Crystal record: ZrNb2VN4 (Imm2)

The starting structure is that of NbN (P6_3/mmc), with 1/4 of the Nb replaced by V and 1/4 of the Nb replaced by Zr in one ordered arrangement.

Method
Our DFT code relaxed the cell in r2SCAN, with our DFT code's soft PAW datasets, plane waves to 500 eV, Gaussian smearing of 0.1 eV. That geometry also served for the hybrid HSE06 (our DFT code). A copy was also relaxed with PBEsol (our DFT code) and the machine-learned potential MACE-MPA-0.

Computing times, on virtual CPUs of a shared AMD EPYC server
Method | k-points | One run
r2SCAN (our DFT code) | 12×12×12 | 1.7 min on 2 CPUs
r2SCAN (VASP) | 12×12×12 | not given
PBEsol (our DFT code) | 12×12×12 | 2 min on 1 CPU
r2SCAN+SOC (our DFT code) | 12×12×12 | 3.6 min on 2 CPUs
HSE06 (our DFT code) | 11×11×11 | 2.3 min on 12 CPUs
MACE-MPA-0 | n/a | under 1 s on 1 CPU
PBEsol+DMFT (w2dynamics) | 12×12×12 | not given
One run is the wall time to compute the 8-atom cell from scratch, at fixed geometry with those k-points, plus any analysis of its bands, orbitals and charges, which differs between methods. DMFT's k-points and times are for primitive cells, which can have fewer atoms, and one run covers its bands and all the iterations of its loop.

HSE06 tends to make a metal's bands too wide and its moments too large, so a GGA is often nearer to measurement. The density of states is a broadened average over interpolated bands, and can be 20% or more from the value at the Fermi level itself.

Structure
{"space_group": "Imm2 (No. 44)", "abc_angstrom": [2.986, 10.924, 5.15], "angles": [90, 90, 90], "sites": [["N", "4d", 0, 0.1233, 0.0112], ["N", "4d", 0, 0.3726, 0.9908], ["V", "2b", 0.5, 0, 0.159], ["Zr", "2a", 0, 0, 0.6672], ["Nb", "4d", 0, 0.2504, 0.3349]]}

Properties
Property | r2SCAN | HSE06 | PBEsol | MACE-MPA-0
Formation energy (eV/atom) | −1.393 | n/a | −1.396 | −1.195
Volume per atom (Å³) | 10.50 | n/a | 10.27 | 10.72
Bulk modulus (GPa) | n/a | n/a | 312 | 266
Density of states at E_F (states/eV per atom) | 0.41 | 0.31 | 0.42 | n/a
Shear modulus (GPa) | n/a | n/a | 186 | 138
Debye temperature from elasticity (K) | n/a | n/a | 745 | 647
Highest phonon at Γ (cm⁻¹) | n/a | n/a | 684 | 604

It has no band gap in r2SCAN, and the states at the Fermi level are mainly V d and Nb d. It has none in HSE06 either. Dynamical mean-field theory (PBEsol+DMFT in w2dynamics; U = 3.1 eV and J = 0.48 eV on Nb d; U = 5.8 eV and J = 0.64 eV on V d; a static U of 6 eV on N p) describes the paramagnet at 600 K. Such results depend on U and J, and some true Mott insulators stay metals. The paramagnet is a Fermi liquid. It has a mass enhancement of 1.4 and no large unscreened d moment.

Stability
At 0 K, PBEsol finds no imaginary vibration at the zone centre, though MACE-MPA-0 finds it unstable, with imaginary vibration in a supercell of 32 atoms (down to 52i cm⁻¹).